Relaxed structures: PbO2

In PbO2, one Pb atom in 8 was replaced by Al, Ga or Sn. All runs used one cell of 24 atoms, in which the atoms and the lattice relaxed.

PbO2 (P42/mnm), relaxed in MS-PBEl (VASP):
{"group": "P4_2/mnm", "cell": {"a": 5.072, "c": 3.424}, "sites": [["O", "4g", 0.1921, 0.1921, 0.5], ["Pb", "2a", 0, 0, 0]]}

PbO2 (P42/mnm), relaxed in r2SCANh (VASP):
{"group": "P4_2/mnm", "cell": {"a": 4.966, "c": 3.391}, "sites": [["O", "4g", 0.1929, 0.1929, 0.5], ["Pb", "2a", 0, 0, 0]]}

PbO2 (P42/mnm), relaxed in optB88-vdW (SIESTA):
{"group": "P4_2/mnm", "cell": {"a": 5.088, "c": 3.531}, "sites": [["O", "4g", 0.1915, 0.1915, 0.5], ["Pb", "2a", 0, 0, 0]]}

Al substituting for Pb in PbO2 (P42/mnm), 1 in 8, relaxed in r2SCAN (VASP):
{"group": "Immm", "cell": {"a": 6.953, "b": 6.982, "c": 13.374}, "sites": [["Al", "2a", 0, 0, 0], ["O", "4g", 0, 0.2866, 0], ["O", "4h", 0, 0.3037, 0.5], ["O", "8l", 0, 0.3074, 0.2502], ["O", "8m", 0.183, 0, 0.109], ["O", "8m", 0.1927, 0, 0.3721], ["Pb", "2c", 0, 0, 0.5], ["Pb", "4i", 0, 0, 0.2413], ["Pb", "4j", 0, 0.5, 0.1217], ["Pb", "4j", 0, 0.5, 0.3765]]}

Al substituting for Pb in PbO2 (P42/mnm), 1 in 8, relaxed in PBEsol (VASP):
{"group": "Immm", "cell": {"a": 6.962, "b": 6.995, "c": 13.377}, "sites": [["Al", "2a", 0, 0, 0], ["O", "4g", 0, 0.2869, 0], ["O", "4h", 0, 0.3041, 0.5], ["O", "8l", 0, 0.3077, 0.25], ["O", "8m", 0.1829, 0, 0.109], ["O", "8m", 0.1922, 0, 0.3721], ["Pb", "2c", 0, 0, 0.5], ["Pb", "4i", 0, 0, 0.2414], ["Pb", "4j", 0, 0.5, 0.1216], ["Pb", "4j", 0, 0.5, 0.3763]]}

Al substituting for Pb in PbO2 (P42/mnm), 1 in 8, relaxed in MS-PBEl (VASP):
{"group": "Immm", "cell": {"a": 7.05, "b": 7.085, "c": 13.428}, "sites": [["Al", "2a", 0, 0, 0], ["O", "4g", 0, 0.2878, 0], ["O", "4h", 0, 0.3042, 0.5], ["O", "8l", 0, 0.3078, 0.2503], ["O", "8m", 0.1818, 0, 0.1087], ["O", "8m", 0.1923, 0, 0.3721], ["Pb", "2c", 0, 0, 0.5], ["Pb", "4i", 0, 0, 0.2413], ["Pb", "4j", 0, 0.5, 0.122], ["Pb", "4j", 0, 0.5, 0.3765]]}

Al substituting for Pb in PbO2 (P42/mnm), 1 in 8, relaxed in optB88-vdW (SIESTA):
{"group": "Immm", "cell": {"a": 7.084, "b": 7.114, "c": 13.787}, "sites": [["Al", "2a", 0, 0, 0], ["O", "4g", 0, 0.2855, 0], ["O", "4h", 0, 0.3052, 0.5], ["O", "8l", 0, 0.3086, 0.2498], ["O", "8m", 0.1815, 0, 0.1079], ["O", "8m", 0.1911, 0, 0.3719], ["Pb", "2c", 0, 0, 0.5], ["Pb", "4i", 0, 0, 0.2407], ["Pb", "4j", 0, 0.5, 0.1211], ["Pb", "4j", 0, 0.5, 0.3761]]}

Ga substituting for Pb in PbO2 (P42/mnm), 1 in 8, relaxed in r2SCAN (VASP):
{"group": "Immm", "cell": {"a": 6.987, "b": 7.013, "c": 13.432}, "sites": [["Ga", "2a", 0, 0, 0], ["O", "4g", 0, 0.2929, 0], ["O", "4h", 0, 0.3044, 0.5], ["O", "8l", 0, 0.3075, 0.2499], ["O", "8m", 0.1864, 0, 0.1135], ["O", "8m", 0.1923, 0, 0.3726], ["Pb", "2c", 0, 0, 0.5], ["Pb", "4i", 0, 0, 0.2431], ["Pb", "4j", 0, 0.5, 0.1223], ["Pb", "4j", 0, 0.5, 0.3761]]}

Ga substituting for Pb in PbO2 (P42/mnm), 1 in 8, relaxed in PBEsol (VASP):
{"group": "Immm", "cell": {"a": 6.998, "b": 7.028, "c": 13.427}, "sites": [["Ga", "2a", 0, 0, 0], ["O", "4g", 0, 0.2931, 0], ["O", "4h", 0, 0.3047, 0.5], ["O", "8l", 0, 0.3078, 0.2498], ["O", "8m", 0.186, 0, 0.1133], ["O", "8m", 0.1918, 0, 0.3726], ["Pb", "2c", 0, 0, 0.5], ["Pb", "4i", 0, 0, 0.243], ["Pb", "4j", 0, 0.5, 0.1222], ["Pb", "4j", 0, 0.5, 0.3759]]}

Ga substituting for Pb in PbO2 (P42/mnm), 1 in 8, relaxed in MS-PBEl (VASP):
{"group": "Immm", "cell": {"a": 7.086, "b": 7.122, "c": 13.482}, "sites": [["Ga", "2a", 0, 0, 0], ["O", "4g", 0, 0.2945, 0], ["O", "4h", 0, 0.3049, 0.5], ["O", "8l", 0, 0.308, 0.25], ["O", "8m", 0.1852, 0, 0.1131], ["O", "8m", 0.1917, 0, 0.3726], ["Pb", "2c", 0, 0, 0.5], ["Pb", "4i", 0, 0, 0.2429], ["Pb", "4j", 0, 0.5, 0.1224], ["Pb", "4j", 0, 0.5, 0.3761]]}

Ga substituting for Pb in PbO2 (P42/mnm), 1 in 8, relaxed in optB88-vdW (SIESTA):
{"group": "Immm", "cell": {"a": 7.122, "b": 7.149, "c": 13.842}, "sites": [["Ga", "2a", 0, 0, 0], ["O", "4g", 0, 0.2922, 0], ["O", "4h", 0, 0.3057, 0.5], ["O", "8l", 0, 0.3087, 0.2496], ["O", "8m", 0.1847, 0, 0.1123], ["O", "8m", 0.1909, 0, 0.3724], ["Pb", "2c", 0, 0, 0.5], ["Pb", "4i", 0, 0, 0.2425], ["Pb", "4j", 0, 0.5, 0.1218], ["Pb", "4j", 0, 0.5, 0.3758]]}

Sn substituting for Pb in PbO2 (P42/mnm), 1 in 8, relaxed in r2SCAN (VASP):
{"group": "Immm", "cell": {"a": 7.015, "b": 7.021, "c": 13.548}, "sites": [["O", "4e", 0.2009, 0.5, 0.5], ["O", "4f", 0.194, 0.5, 0], ["O", "8l", 0, 0.1887, 0.1187], ["O", "8l", 0, 0.193, 0.3739], ["O", "8m", 0.1926, 0.5, 0.2498], ["Pb", "2c", 0, 0, 0.5], ["Pb", "4i", 0, 0, 0.2473], ["Pb", "4j", 0, 0.5, 0.1244], ["Pb", "4j", 0, 0.5, 0.3764], ["Sn", "2a", 0, 0, 0]]}

Sn substituting for Pb in PbO2 (P42/mnm), 1 in 8, relaxed in PBEsol (VASP):
{"group": "Immm", "cell": {"a": 7.026, "b": 7.032, "c": 13.552}, "sites": [["O", "4e", 0.2003, 0.5, 0.5], ["O", "4f", 0.1935, 0.5, 0], ["O", "8l", 0, 0.1884, 0.1189], ["O", "8l", 0, 0.1925, 0.374], ["O", "8m", 0.1922, 0.5, 0.2498], ["Pb", "2c", 0, 0, 0.5], ["Pb", "4i", 0, 0, 0.2474], ["Pb", "4j", 0, 0.5, 0.1245], ["Pb", "4j", 0, 0.5, 0.3764], ["Sn", "2a", 0, 0, 0]]}

Sn substituting for Pb in PbO2 (P42/mnm), 1 in 8, relaxed in MS-PBEl (VASP):
{"group": "Immm", "cell": {"a": 7.116, "b": 7.127, "c": 13.594}, "sites": [["O", "4e", 0.2009, 0.5, 0.5], ["O", "4f", 0.1935, 0.5, 0], ["O", "8l", 0, 0.1879, 0.1184], ["O", "8l", 0, 0.1925, 0.3739], ["O", "8m", 0.1921, 0.5, 0.2498], ["Pb", "2c", 0, 0, 0.5], ["Pb", "4i", 0, 0, 0.2472], ["Pb", "4j", 0, 0.5, 0.1244], ["Pb", "4j", 0, 0.5, 0.3764], ["Sn", "2a", 0, 0, 0]]}

Sn substituting for Pb in PbO2 (P42/mnm), 1 in 8, relaxed in r2SCANh (VASP):
{"group": "Immm", "cell": {"a": 6.978, "b": 6.984, "c": 13.467}, "sites": [["O", "4e", 0.2007, 0.5, 0.5], ["O", "4f", 0.1941, 0.5, 0], ["O", "8l", 0, 0.189, 0.1189], ["O", "8l", 0, 0.1932, 0.374], ["O", "8m", 0.1927, 0.5, 0.2497], ["Pb", "2c", 0, 0, 0.5], ["Pb", "4i", 0, 0, 0.2474], ["Pb", "4j", 0, 0.5, 0.1244], ["Pb", "4j", 0, 0.5, 0.3764], ["Sn", "2a", 0, 0, 0]]}

Sn substituting for Pb in PbO2 (P42/mnm), 1 in 8, relaxed in HSE06 (VASP):
{"group": "Immm", "cell": {"a": 7.004, "b": 7.011, "c": 13.3}, "sites": [["O", "4e", 0.199, 0.5, 0.5], ["O", "4f", 0.1933, 0.5, 0], ["O", "8l", 0, 0.1886, 0.1195], ["O", "8l", 0, 0.1923, 0.374], ["O", "8m", 0.192, 0.5, 0.2499], ["Pb", "2c", 0, 0, 0.5], ["Pb", "4i", 0, 0, 0.2475], ["Pb", "4j", 0, 0.5, 0.1245], ["Pb", "4j", 0, 0.5, 0.3762], ["Sn", "2a", 0, 0, 0]]}

Sn substituting for Pb in PbO2 (P42/mnm), 1 in 8, relaxed in optB88-vdW (SIESTA):
{"group": "Immm", "cell": {"a": 7.149, "b": 7.154, "c": 14.001}, "sites": [["O", "4e", 0.2001, 0.5, 0.5], ["O", "4f", 0.1926, 0.5, 0], ["O", "8l", 0, 0.1873, 0.1185], ["O", "8l", 0, 0.1915, 0.3739], ["O", "8m", 0.1912, 0.5, 0.2499], ["Pb", "2c", 0, 0, 0.5], ["Pb", "4i", 0, 0, 0.2471], ["Pb", "4j", 0, 0.5, 0.1245], ["Pb", "4j", 0, 0.5, 0.3766], ["Sn", "2a", 0, 0, 0]]}
